Crystal record: Sc2CdS4 (I-42d)

Sc2CdS4 was built from La2CdSe4 (I-42d) by replacing Se by S, then replacing La by Sc.

Method
We optimised the atoms and lattice with plane-wave PBE in VASP, keeping the symmetry. For comparison we relaxed it with the machine-learned potential PET-OMAD-S.

Computing times, on virtual CPUs of a shared server
Method | k-points | One run
PBE (VASP) | 4×4×4 | 5.1 min on 2 CPUs
PET-OMAD-S | n/a | under 1 s on 1 CPU
One run is the wall time to compute the 14-atom cell from scratch, at fixed geometry with those k-points, plus any analysis of its bands, orbitals and charges, which differs between methods.

The cell's proportions changed by 22% as it relaxed. The formation energy's elemental references include the S8 molecule. In PBE, the conduction edge lies off the points of symmetry and was only roughly located, which at times puts the electron mass 10% or more off.

Structure
The crystal is tetragonal (I-42d). Its primitive cell in extended XYZ format, in Å:
14
Lattice="-4.4356 4.4356 3.7908 4.4356 -4.4356 3.7908 4.4356 4.4356 -3.7908" pbc="T T T"
S 3.98 -2.383 2.758
S 2.383 0.456 4.654
S 2.053 0.456 1.033
S 4.892 2.383 2.758
S 2.053 3.98 0.863
S 4.892 2.053 -0.863
S -0.456 2.383 2.928
S 6.819 -0.456 1.033
Cd 4.436 0 1.895
Cd 0 0 3.791
Sc 2.359 -2.218 4.738
Sc 2.218 2.359 2.843
Sc 2.077 6.653 0.948
Sc 2.218 2.077 -0.948

Sc has 6 S at 2.56 to 2.68 Å; Cd has 4 S at 2.58 Å.

Stability
At 0 K, PET-OMAD-S finds a vibration that is very soft or unstable.

Properties
Property | PBE | PET-OMAD-S
Band gap (eV) | 1.28 | n/a
Formation energy (eV/atom) | −1.453 | −1.522
Volume per atom (Å³) | 21.31 | 20.32
Harmonic-mean electron mass (m_e) | 0.756 | n/a
Harmonic-mean hole mass (m_e) | 0.85 | n/a

In PBE the gap is nearly direct; the valence edge is mainly S p; the conduction edge is mainly Sc d.

Experiment
A sample of this composition has been made, with a cell that fits Fd-3m (quoted by Brik et al., 2014).